Crystal record: LiGaSe2 (Ima2)

This crystal was built from LiGaSe2 (R3m; itself made from ZnSe by substitution) by rearranging the Li and Ga atoms into a pattern of space group Cm.

Structure relaxed by PBEsol in the program GPAW. Also run on that structure: the hybrid HSE06 (VASP) and r2SCAN (VASP). Relaxed separately: the machine-learned potential SevenNet-l3i5.

Computing times, on virtual CPUs of a shared server
Method | k-points | One run
PBEsol (GPAW) | 4×4×4 | 2 min on 2 CPUs
r2SCAN (VASP) | 4×4×4 | not given
HSE06 (VASP) | 2×2×2 | not given
SevenNet-l3i5 | n/a | under 1 s on 1 CPU
One run is the wall time to compute the 16-atom cell from scratch, at fixed geometry with those k-points, plus any analysis of its bands, orbitals and charges, which differs between methods.

Property | Method and value
Band gap (eV) | PBEsol gives 0.23, HSE06 gives 1.26, r2SCAN gives 0.69
Formation energy (eV/atom) | PBEsol gives −0.812, SevenNet-l3i5 gives −0.851
Volume per atom (Å³) | PBEsol gives 22.97, SevenNet-l3i5 gives 24.02
Bulk modulus (GPa) | PBEsol gives 39, SevenNet-l3i5 gives 33
Shear modulus (GPa) | PBEsol gives 15, SevenNet-l3i5 gives 13
Debye temperature from elasticity (K) | PBEsol gives 224, SevenNet-l3i5 gives 209

The PBEsol gap is so narrow that the bands may be crossed or inverted.

A sample of this composition has been made, with a cell that fits I-42d (Jomaa, 2023).

At 0 K, PBEsol finds no imaginary vibration at the zone centre. In PBEsol another ordering, of space group P-4m2, lies 49 meV/atom lower.

data_LiGaSe2
_symmetry_space_group_name_H-M 'Ima2'
_symmetry_Int_Tables_number 46
_cell_length_a 8.057
_cell_length_b 8.153
_cell_length_c 11.189
_cell_angle_alpha 90
_cell_angle_beta 90
_cell_angle_gamma 90
loop_
_atom_site_label
_atom_site_fract_x
_atom_site_fract_y
_atom_site_fract_z
Li1 0.25 0.2384 0.2505
Ga1 0.75 0.2177 0.2492
Ga2 0 0 0.4909
Li2 0 0 0.0074
Se1 0.504 0.2499 0.3763
Se2 0.25 0.5057 0.1278
Se3 0.25 0.0047 0.1217

Li has 4 Se at 2.39 to 2.58 Å; Ga has 4 Se at 2.31 to 2.63 Å.